Relaxed structures: TaSe2

The amount of O in TaSe2 was varied, by putting it in place of one Se atom (site 3 of 4) in cells of 48 and 12 atoms. In each cell the atoms and the lattice relaxed.

TaSe2 (P-6m2), relaxed in LDA (Quantum ESPRESSO):
{"group": "P-6m2", "cell": {"a": 3.393, "c": 24.507}, "sites": [["Se", "2g", 0, 0, 0.4322], ["Se", "2h", "1/3", "2/3", 0.0677], ["Se", "2i", "2/3", "1/3", 0.1801], ["Se", "2i", "2/3", "1/3", 0.3155], ["Ta", "1a", 0, 0, 0], ["Ta", "1d", "1/3", "2/3", 0.5], ["Ta", "2g", 0, 0, 0.2475]]}

O substituting for Se (site 3 of 4) in TaSe2 (P-6m2), 3.12% O, relaxed in r2SCAN+D3(BJ) (our DFT code):
{"group": "P3m1", "cell": {"a": 6.871, "c": 25.67}, "sites": [["O", "1a", 0, 0, 0.2078], ["Se", "1a", 0, 0, 0.319], ["Se", "1a", 0, 0, 0.684], ["Se", "1a", 0, 0, 0.8182], ["Se", "1b", "1/3", "2/3", 0.0623], ["Se", "1b", "1/3", "2/3", 0.9377], ["Se", "1c", "2/3", "1/3", 0.4323], ["Se", "1c", "2/3", "1/3", 0.5666], ["Se", "3d", 0.0023, 0.5011, 0.6872], ["Se", "3d", 0.0025, 0.5012, 0.815], ["Se", "3d", 0.0051, 0.5025, 0.3092], ["Se", "3d", 0.0052, 0.5026, 0.1823], ["Se", "3d", 0.1654, 0.3308, 0.5637], ["Se", "3d", 0.1661, 0.3322, 0.4357], ["Se", "3d", 0.3346, 0.1673, 0.0661], ["Se", "3d", 0.3373, 0.1686, 0.935], ["Ta", "1b", "1/3", "2/3", 0.4999], ["Ta", "1c", "2/3", "1/3", 0.0011], ["Ta", "1c", "2/3", "1/3", 0.246], ["Ta", "1c", "2/3", "1/3", 0.7513], ["Ta", "3d", 0.1529, 0.3058, 0.246], ["Ta", "3d", 0.1594, 0.3187, 0.0002], ["Ta", "3d", 0.1601, 0.3203, 0.7512], ["Ta", "3d", 0.3461, 0.173, 0.4995]]}

O substituting for Se (site 3 of 4) in TaSe2 (P-6m2), 3.12% O, relaxed in rVV10 (our DFT code):
{"group": "P3m1", "cell": {"a": 6.964, "c": 25.836}, "sites": [["O", "1a", 0, 0, 0.2077], ["Se", "1a", 0, 0, 0.3197], ["Se", "1a", 0, 0, 0.6855], ["Se", "1a", 0, 0, 0.817], ["Se", "1b", "1/3", "2/3", 0.0638], ["Se", "1b", "1/3", "2/3", 0.9366], ["Se", "1c", "2/3", "1/3", 0.433], ["Se", "1c", "2/3", "1/3", 0.5652], ["Se", "3d", 0.0001, 0.5001, 0.6854], ["Se", "3d", 0.0002, 0.5001, 0.8168], ["Se", "3d", 0.0046, 0.5023, 0.1813], ["Se", "3d", 0.0049, 0.5024, 0.31], ["Se", "3d", 0.1662, 0.3324, 0.5652], ["Se", "3d", 0.1671, 0.3343, 0.4339], ["Se", "3d", 0.3335, 0.1667, 0.0673], ["Se", "3d", 0.3365, 0.1683, 0.9345], ["Ta", "1b", "1/3", "2/3", 0.4999], ["Ta", "1c", "2/3", "1/3", 0.0015], ["Ta", "1c", "2/3", "1/3", 0.2459], ["Ta", "1c", "2/3", "1/3", 0.7513], ["Ta", "3d", 0.1534, 0.3068, 0.2457], ["Ta", "3d", 0.1609, 0.3219, 0.0004], ["Ta", "3d", 0.1665, 0.333, 0.7513], ["Ta", "3d", 0.3348, 0.1674, 0.4992]]}

O substituting for Se (site 3 of 4) in TaSe2 (P-6m2), 3.12% O, relaxed in r2SCAN+rVV10 (our DFT code):
{"group": "P3m1", "cell": {"a": 6.876, "c": 25.784}, "sites": [["O", "1a", 0, 0, 0.2082], ["Se", "1a", 0, 0, 0.3188], ["Se", "1a", 0, 0, 0.6843], ["Se", "1a", 0, 0, 0.818], ["Se", "1b", "1/3", "2/3", 0.0621], ["Se", "1b", "1/3", "2/3", 0.9379], ["Se", "1c", "2/3", "1/3", 0.4326], ["Se", "1c", "2/3", "1/3", 0.5662], ["Se", "3d", 0.0022, 0.5011, 0.6874], ["Se", "3d", 0.0024, 0.5012, 0.8148], ["Se", "3d", 0.005, 0.5025, 0.1825], ["Se", "3d", 0.005, 0.5025, 0.309], ["Se", "3d", 0.1654, 0.3309, 0.5635], ["Se", "3d", 0.1661, 0.3323, 0.4359], ["Se", "3d", 0.3346, 0.1673, 0.0659], ["Se", "3d", 0.3372, 0.1686, 0.9352], ["Ta", "1b", "1/3", "2/3", 0.4999], ["Ta", "1c", "2/3", "1/3", 0.0011], ["Ta", "1c", "2/3", "1/3", 0.246], ["Ta", "1c", "2/3", "1/3", 0.7512], ["Ta", "3d", 0.153, 0.306, 0.246], ["Ta", "3d", 0.1595, 0.319, 0.0002], ["Ta", "3d", 0.1603, 0.3206, 0.7512], ["Ta", "3d", 0.3454, 0.1727, 0.4995]]}

O substituting for Se (site 3 of 4) in TaSe2 (P-6m2), 3.12% O, relaxed in HSE06+D3(BJ) (our DFT code):
{"group": "P3m1", "cell": {"a": 6.774, "c": 24.412}, "sites": [["O", "1a", 0, 0, 0.2042], ["Se", "1a", 0, 0, 0.3214], ["Se", "1a", 0, 0, 0.6807], ["Se", "1a", 0, 0, 0.8225], ["Se", "1b", "1/3", "2/3", 0.0649], ["Se", "1b", "1/3", "2/3", 0.9352], ["Se", "1c", "2/3", "1/3", 0.4284], ["Se", "1c", "2/3", "1/3", 0.57], ["Se", "3d", 0.0029, 0.5014, 0.6847], ["Se", "3d", 0.0035, 0.5018, 0.8185], ["Se", "3d", 0.0057, 0.5028, 0.3117], ["Se", "3d", 0.0061, 0.5031, 0.1787], ["Se", "3d", 0.1652, 0.3303, 0.5667], ["Se", "3d", 0.1661, 0.3321, 0.4324], ["Se", "3d", 0.3339, 0.167, 0.0701], ["Se", "3d", 0.339, 0.1695, 0.9319], ["Ta", "1b", "1/3", "2/3", 0.4998], ["Ta", "1c", "2/3", "1/3", 0.0019], ["Ta", "1c", "2/3", "1/3", 0.2452], ["Ta", "1c", "2/3", "1/3", 0.752], ["Ta", "3d", 0.1528, 0.3056, 0.2451], ["Ta", "3d", 0.1584, 0.3169, 0.0003], ["Ta", "3d", 0.1592, 0.3184, 0.7518], ["Ta", "3d", 0.3466, 0.1733, 0.4992]]}

O substituting for Se (site 3 of 4) in TaSe2 (P-6m2), 12.5% O, relaxed in r2SCAN+D3(BJ) (our DFT code):
12
Lattice="3.3789 0 0 -1.6894 2.9262 0 0 0 24.8753" pbc="T T T"
Ta 0 0 0.31
Se 0 1.951 1.995
O 1.689 0.975 4.746
Ta 0 0 5.672
Se 1.689 0.975 7.432
Se 0 0 10.603
Ta 0 1.951 12.284
Se 0 0 13.967
Se 1.689 0.975 17.084
Ta 0 0 18.767
Se 1.689 0.975 20.446
Se 0 1.951 23.509

O substituting for Se (site 3 of 4) in TaSe2 (P-6m2), 12.5% O, relaxed in rVV10 (our DFT code):
12
Lattice="3.428 0 0 -1.714 2.9687 0 0 0 25.0378" pbc="T T T"
Ta 0 0 0.318
Se 0 1.979 2.038
O 1.714 0.99 4.771
Ta 0 0 5.704
Se 1.714 0.99 7.502
Se 0 0 10.639
Ta 0 1.979 12.353
Se 0 0 14.07
Se 1.714 0.99 17.173
Ta 0 0 18.891
Se 1.714 0.99 20.603
Se 0 1.979 23.646

O substituting for Se (site 3 of 4) in TaSe2 (P-6m2), 12.5% O, relaxed in LDA (Quantum ESPRESSO):
12
Lattice="3.3257 0 0 -1.6629 2.8802 0 0 0 24.0453" pbc="T T T"
Ta 0 0 0.249
Se 0 1.92 1.947
O 1.663 0.96 4.59
Ta 0 0 5.498
Se 1.663 0.96 7.262
Se 0 0 10.188
Ta 0 1.92 11.871
Se 0 0 13.561
Se 1.663 0.96 16.467
Ta 0 0 18.157
Se 1.663 0.96 19.84
Se 0 1.92 22.618

O substituting for Se (site 3 of 4) in TaSe2 (P-6m2), 12.5% O, relaxed in r2SCAN+rVV10 (our DFT code):
12
Lattice="3.3818 0 0 -1.6909 2.9287 0 0 0 24.961" pbc="T T T"
Ta 0 0 0.322
Se 0 1.952 2.008
O 1.691 0.976 4.756
Ta 0 0 5.683
Se 1.691 0.976 7.445
Se 0 0 10.638
Ta 0 1.952 12.321
Se 0 0 14.005
Se 1.691 0.976 17.151
Ta 0 0 18.835
Se 1.691 0.976 20.516
Se 0 1.952 23.605

O substituting for Se (site 3 of 4) in TaSe2 (P-6m2), 12.5% O, relaxed in HSE06+D3(BJ) (our DFT code):
12
Lattice="3.3305 0 0 -1.6653 2.8843 0 0 0 23.797" pbc="T T T"
Ta 0 0 0.247
Se 0 1.923 1.937
O 1.665 0.961 4.531
Ta 0 0 5.448
Se 1.665 0.961 7.205
Se 0 0 10.081
Ta 0 1.923 11.762
Se 0 0 13.447
Se 1.665 0.961 16.269
Ta 0 0 17.954
Se 1.665 0.961 19.632
Se 0 1.923 22.371
